Tetragonal PtPd4Au4 from first principles

PtPd4Au4 was modelled from PtPd4Ag4 (I4/mmm) by replacing Ag by Au.

VASP relaxed the cell in r2SCAN, with PBE PAW potentials (Pd, Pt, Au), a 450 eV cutoff, Gaussian smearing of 0.1 eV. A copy was also relaxed with PBEsol (VASP) and the machine-learned potential PET-OMAD-S.

Computing times, on virtual CPUs of a shared Intel Xeon server
Method | k-points | One run
r2SCAN (VASP) | 9×9×9 | not given
r2SCAN (GPAW) | 9×9×9 | 8.2 min on 8 CPUs
PBEsol (VASP) | 9×9×9 | not given
SCAN+rVV10 (VASP) | 9×9×9 | not given
PET-OMAD-S | n/a | under 1 s on 1 CPU
One run is the wall time to compute the 9-atom cell from scratch, at fixed geometry with those k-points, plus any analysis of its bands, orbitals and charges, which differs between methods.

The density of states is a broadened average over interpolated bands, and can be 20% or more from the value at the Fermi level itself.

The crystal is tetragonal, I4/mmm (No. 139), with a = 8.551 Å, c = 3.965 Å. Its sites are Pd 8h (0.335, 0.335, 0); Au 8i (0, 0.329, 0); Pt 2a (0, 0, 0).

Property | r2SCAN | PBEsol | PET-OMAD-S
Formation energy (eV/atom) | −0.069 | −0.056 | −0.056
Volume per atom (Å³) | 16.11 | 15.62 | 15.60
Bulk modulus (GPa) | n/a | n/a | 190
Density of states within 0.4 eV of E_F (states/eV per atom) | 0.84 | 0.94 | n/a

It has no band gap in r2SCAN.

At 0 K, PET-OMAD-S finds no imaginary vibration in a supercell of 72 atoms.